Cubic YFeNi4O8 from first principles

The starting structure is that of YNi2O4 (Fd-3m), with half of the Y replaced by Fe in one ordered arrangement.

How was it computed?
The geometry is from PBE (GPAW, 850 eV cutoff) under symmetry constraints.

Computing times, on virtual CPUs of a shared server
Method | k-points | One run
PBE (GPAW) | 6×6×6 | 3.3 min on 8 CPUs
One run is the wall time to compute the 14-atom cell from scratch, at fixed geometry with those k-points, plus any analysis of its bands, orbitals and charges, which differs between methods.

The density of states is a broadened average over interpolated bands, and can be 20% or more from the value at the Fermi level itself. PBE often misses the gap of magnetic compounds like this one. Bulk YFeNi4O8 was computed with one antiparallel order, which can lower its symmetry. At its relaxed geometry under PBE, the parallel order ends about 190 meV per magnetic atom higher, and no other order was tried.

Where are the atoms?
{"space_group": "F-43m (No. 216)", "abc_angstrom": [8.481, 8.481, 8.481], "angles": [90, 90, 90], "sites": [["O", "16e", 0.1167, 0.1167, 0.8833], ["O", "16e", 0.1432, 0.1432, 0.3568], ["Fe", "4d", 0.25, 0.25, 0.75], ["Ni", "16e", 0.1248, 0.1248, 0.1248], ["Y", "4b", 0, 0, 0.5]]}

What does the calculation predict?
Property | PBE
Formation energy (eV/atom) | −1.274
Spin moment per atom (μB) | 0.07
Volume per atom (Å³) | 10.89
Density of states within 0.4 eV of E_F (states/eV per atom) | 0.42

It has no band gap in PBE, and the states at the Fermi level are mainly Ni d and O p.